Crystal record: Y9ScIn2N12 (C2/m)

This crystal was derived from Y3ScN4 (R-3m) by replacing 66.7% of the Sc by In in an ordered pattern.

How was it computed?
PBE: plane-wave DFT (VASP), gave the structure
PET-OMAD-S: machine-learned potential, relaxed for itself
LDA: all-electron DFT (FLEUR), at the PBE geometry

Computing times, on virtual CPUs of a shared server
Method | k-points | One run
PBE (VASP) | 4×4×2 | not given
LDA (FLEUR) | 4×4×2 | 6 min on 8 CPUs
PET-OMAD-S | n/a | under 1 s on 1 CPU
One run is the wall time to compute the 24-atom cell from scratch, at fixed geometry with those k-points, plus any analysis of its bands, orbitals and charges, which differs between methods.

Where are the atoms?
data_Y9ScIn2N12
_symmetry_space_group_name_H-M 'C2/m'
_symmetry_Int_Tables_number 12
_cell_length_a 5.954
_cell_length_b 10.313
_cell_length_c 11.269
_cell_angle_alpha 90
_cell_angle_beta 100.14
_cell_angle_gamma 90
loop_
_atom_site_label
_atom_site_fract_x
_atom_site_fract_y
_atom_site_fract_z
N1 0.3788 0.1613 0.1204
N2 0.8627 0 0.1204
N3 0.1238 0.1667 0.3714
N4 0.6244 0 0.3729
In1 0 0.1667 0
Sc1 0 0.5 0
Y1 0.248 0.3331 0.2432
Y2 0.2471 0 0.2431
Y3 0 0.3337 0.5
Y4 0 0 0.5

What does the calculation predict?
Property | Method and value
Band gap (eV) | PBE gives 0.78, LDA gives 0.69
Formation energy (eV/atom) | PBE gives −1.393, PET-OMAD-S gives −1.549
Volume per atom (Å³) | PBE gives 14.19, PET-OMAD-S gives 13.72
Bulk modulus (GPa) | PET-OMAD-S gives 165
Harmonic-mean hole mass (m_e) | PBE gives 0.58

In PBE the gap is indirect; the valence edge is mainly N p; the conduction edge is mainly Y d.

What is known of its stability?
At 0 K, PET-OMAD-S finds no imaginary vibration at the zone centre. Its PBE energy of mixing from Y3ScN4 and Y3InN4 in the R-3m structure is +7 meV/atom.